Crystal record: TiSnGe2O8 (Immm)

TiSnGe2O8 was modelled from SnGeO4 (Cmmm; itself made from SnO2 by substitution) by replacing 50% of the Sn by Si in an ordered pattern, then replacing Si by Ti.

Method
Structure relaxed by PBEsol in the program GPAW. Also run on that structure: the hybrid HSE06 (our DFT code). Relaxed separately: the machine-learned potential MACE-MPA-0 and r2SCAN (our DFT code).

Computing times, on virtual CPUs of a shared Intel Xeon (Granite Rapids) server
Method | k-points | One run
PBEsol (GPAW) | 6×6×6 | not given
r2SCAN (our DFT code) | 6×6×6 | 33 s on 1 CPU
HSE06 (our DFT code) | 4×4×4 | 3.8 min on 1 CPU
MACE-MPA-0 | n/a | under 1 s on 1 CPU
One run is the wall time to compute the 12-atom cell from scratch, at fixed geometry with those k-points, plus any analysis of its bands, orbitals and charges, which differs between methods.

Structure
The crystal is orthorhombic (Immm). Its primitive cell in fractional coordinates:
a, b, c = 5.458, 5.458, 5.458 Å; α, β, γ = 73.05°, 113.86°, 72.3°
O 0.25 0.1888 0.0612
O 0.75 0.1858 0.5642
O 0.25 0.8112 0.4388
O 0.75 0.8142 0.9358
O 0.2162 0.2961 0.5123
O 0.6916 0.2961 0.9877
O 0.8084 0.7039 0.5123
O 0.2838 0.7039 0.9877
Ge 0.001 0 0.001
Ge 0.499 0 0.499
Ti 0.25 0.5 0.75
Sn 0.75 0.5 0.25

Ti has 6 O at 1.93 to 2.02 Å; Sn has 6 O at 2.04 Å; Ge has 6 O at 1.91 to 1.92 Å.

Properties
Property | Method and value
Band gap (eV) | PBEsol gives 1.74, HSE06 gives 3.59, r2SCAN gives 2.29
Formation energy (eV/atom) | PBEsol gives −2.053, MACE-MPA-0 gives −2.103, r2SCAN gives −2.159
Volume per atom (Å³) | PBEsol gives 10.38, MACE-MPA-0 gives 10.69, r2SCAN gives 10.28
Bulk modulus (GPa) | MACE-MPA-0 gives 190
Harmonic-mean electron mass (m_e) | r2SCAN gives 1.162
Harmonic-mean hole mass (m_e) | r2SCAN gives 1.54

In PBEsol the gap is indirect; the valence edge is mainly O p; the conduction edge is mainly Ti d.

Stability
At 0 K, PBEsol in our DFT code finds no imaginary vibration at the zone centre.